Relaxed structures: PtO2

In PtO2, a fraction x of the Pt atoms was replaced by Sn. Every composition used one cell of 12 atoms with 4 of these sites, and the atoms and the lattice relaxed.

PtO2 (Pnnm), relaxed in r2SCAN (VASP):
{"group": "Pnnm", "cell": {"a": 4.513, "b": 4.547, "c": 3.157}, "sites": [["O", "4g", 0.1407, 0.7612, 0.5], ["Pt", "2a", 0, 0, 0]]}

PtO2 (Pnnm), relaxed in LDA (Quantum ESPRESSO):
{"group": "Pnnm", "cell": {"a": 4.421, "b": 4.503, "c": 3.127}, "sites": [["O", "4g", 0.1371, 0.7594, 0.5], ["Pt", "2a", 0, 0, 0]]}

PtO2 (Pnnm), relaxed in WC (SIESTA):
{"group": "Pnnm", "cell": {"a": 4.439, "b": 4.557, "c": 3.159}, "sites": [["O", "4g", 0.132, 0.7559, 0.5], ["Pt", "2a", 0, 0, 0]]}

SnPt3O8 (C2/m), relaxed in PBEsol (VASP):
{"group": "C2/m", "cell": {"a": 9.093, "b": 6.364, "c": 6.44, "beta": 134.69}, "sites": [["O", "4i", 0.1843, 0.5, 0.721], ["O", "4i", 0.1878, 0, 0.7377], ["O", "8j", 0.0394, 0.2551, 0.2323], ["Pt", "2b", 0, 0.5, 0], ["Pt", "4h", 0, 0.2515, 0.5], ["Sn", "2a", 0, 0, 0]]}

SnPt3O8 (C2/m), relaxed in LDA (Quantum ESPRESSO):
{"group": "C2/m", "cell": {"a": 8.999, "b": 6.321, "c": 6.38, "beta": 134.69}, "sites": [["O", "4i", 0.1842, 0.5, 0.7207], ["O", "4i", 0.1879, 0, 0.7372], ["O", "8j", 0.0391, 0.2551, 0.2319], ["Pt", "2b", 0, 0.5, 0], ["Pt", "4h", 0, 0.2515, 0.5], ["Sn", "2a", 0, 0, 0]]}

SnPt3O8 (C2/m), relaxed in WC (SIESTA):
{"group": "C2/m", "cell": {"a": 9.007, "b": 6.398, "c": 6.426, "beta": 134.13}, "sites": [["O", "4i", 0.1809, 0.5, 0.7278], ["O", "4i", 0.1858, 0, 0.7426], ["O", "8j", 0.05, 0.2576, 0.2422], ["Pt", "2b", 0, 0.5, 0], ["Pt", "4h", 0, 0.2515, 0.5], ["Sn", "2a", 0, 0, 0]]}

SnPtO4 (Fdd2), relaxed in PBEsol (VASP):
{"group": "Fdd2", "cell": {"a": 9.25, "b": 9.283, "c": 6.424}, "sites": [["O", "16b", 0.1006, 0.4104, 0.7447], ["O", "16b", 0.1031, 0.4103, 0.2547], ["Pt", "8a", 0, 0, 0.0032], ["Sn", "8a", 0, 0, 0.498]]}

SnPtO4 (Fdd2), relaxed in WC (SIESTA):
{"group": "Fdd2", "cell": {"a": 9.214, "b": 9.281, "c": 6.463}, "sites": [["O", "16b", 0.0738, 0.1139, 0.008], ["O", "16b", 0.0746, 0.1177, 0.4926], ["Pt", "8a", 0, 0, 0.2473], ["Sn", "8a", 0, 0, 0.7516]]}

Sn3PtO8 (Immm), relaxed in PBEsol (VASP):
{"group": "Immm", "cell": {"a": 6.437, "b": 6.635, "c": 6.665}, "sites": [["O", "4g", 0, 0.1959, 0], ["O", "4h", 0, 0.3059, 0.5], ["O", "8m", 0.2444, 0.5, 0.1894], ["Pt", "2d", 0, 0.5, 0], ["Sn", "2c", 0, 0, 0.5], ["Sn", "4e", 0.2471, 0.5, 0.5]]}

Sn3PtO8 (Immm), relaxed in WC (SIESTA):
{"group": "Immm", "cell": {"a": 6.525, "b": 6.659, "c": 6.695}, "sites": [["O", "4g", 0, 0.1968, 0], ["O", "4h", 0, 0.3065, 0.5], ["O", "8m", 0.2424, 0.5, 0.1878], ["Pt", "2d", 0, 0.5, 0], ["Sn", "2c", 0, 0, 0.5], ["Sn", "4e", 0.2475, 0.5, 0.5]]}
